Relaxed structures: Sc2InN3

Films of Sc2InN3 with (100) faces were cut to different thicknesses. Each has the bulk's composition, and bare surfaces. The in-plane lattice was held at the bulk's, and all atoms relaxed.

Sc2InN3 (C2/m), relaxed in PBEsol (Quantum ESPRESSO):
{"group": "C2/m", "cell": {"a": 13.979, "b": 3.214, "c": 6.377, "beta": 103.65}, "sites": [["In", "4i", 0.1663, 0.5, 0.5879], ["N", "2b", 0, 0.5, 0], ["N", "2d", 0, 0.5, 0.5], ["N", "4i", 0.164, 0, 0.3256], ["N", "4i", 0.1658, 0, 0.8482], ["Sc", "4i", 0.0002, 0, 0.249], ["Sc", "4i", 0.1665, 0.5, 0.084]]}

The (100) surface of Sc2InN3 (C2/m), 6.8 Å film, relaxed in PBEsol (Quantum ESPRESSO):
12
Lattice="3.2145 0 0 0 6.3773 0 0 0 17.5232" pbc="T T F"
N 1.607 0.117 6.525
N 1.607 3.182 6.525
In 0 4.838 6.494
Sc 0 1.649 6.571
Sc 1.607 0.023 8.762
N 0 1.649 8.762
Sc 1.607 3.275 8.762
N 0 4.838 8.762
N 1.607 0.117 10.998
Sc 0 1.649 10.952
N 1.607 3.182 10.999
In 0 4.838 11.029

The (100) surface of Sc2InN3 (C2/m), 13.6 Å film, relaxed in PBEsol (Quantum ESPRESSO):
24
Lattice="3.2145 0 0 0 6.3773 0 0 0 24.3156" pbc="T T F"
N 1.607 0.11 6.531
N 1.607 3.186 6.528
In 0 4.838 6.501
Sc 0 1.65 6.561
N 0 1.655 8.724
Sc 1.607 0.043 8.757
Sc 1.607 3.256 8.753
N 0 4.838 8.774
N 1.607 0.117 10.991
Sc 0 1.665 11.024
N 1.607 3.158 11.02
In 0 4.825 11.025
In 1.607 0.123 13.29
N 0 1.79 13.296
Sc 1.607 3.283 13.291
N 0 4.831 13.325
N 1.607 0.11 15.542
Sc 0 1.692 15.562
N 1.607 3.293 15.592
Sc 0 4.905 15.558
In 1.607 0.11 17.815
N 0 1.762 17.788
Sc 1.607 3.298 17.755
N 0 4.838 17.784

The (100) surface of Sc2InN3 (C2/m), 20.4 Å film, relaxed in PBEsol (Quantum ESPRESSO):
36
Lattice="3.2145 0 0 0 6.3773 0 0 0 31.1079" pbc="T T F"
N 1.607 0.111 6.527
N 1.607 3.187 6.523
In 0 4.839 6.496
Sc 0 1.651 6.556
N 0 1.656 8.72
Sc 1.607 3.257 8.749
Sc 1.607 0.044 8.753
N 0 4.839 8.77
N 1.607 0.119 10.989
Sc 0 1.665 11.021
N 1.607 3.159 11.016
In 0 4.827 11.023
In 1.607 0.124 13.293
N 0 1.784 13.3
Sc 1.607 3.285 13.29
N 0 4.835 13.326
N 1.607 0.11 15.554
Sc 0 1.712 15.557
N 1.607 3.299 15.554
Sc 0 4.886 15.551
In 1.607 0.097 17.815
N 0 1.762 17.782
Sc 1.607 3.313 17.817
N 0 4.813 17.808
N 1.607 0.102 20.119
In 0 1.77 20.085
N 1.607 3.439 20.092
Sc 0 4.933 20.087
N 0 1.759 22.338
Sc 1.607 0.176 22.355
Sc 1.607 3.341 22.359
N 0 4.942 22.388
N 1.607 0.109 24.581
In 0 1.759 24.612
N 1.607 3.411 24.585
Sc 0 4.946 24.552
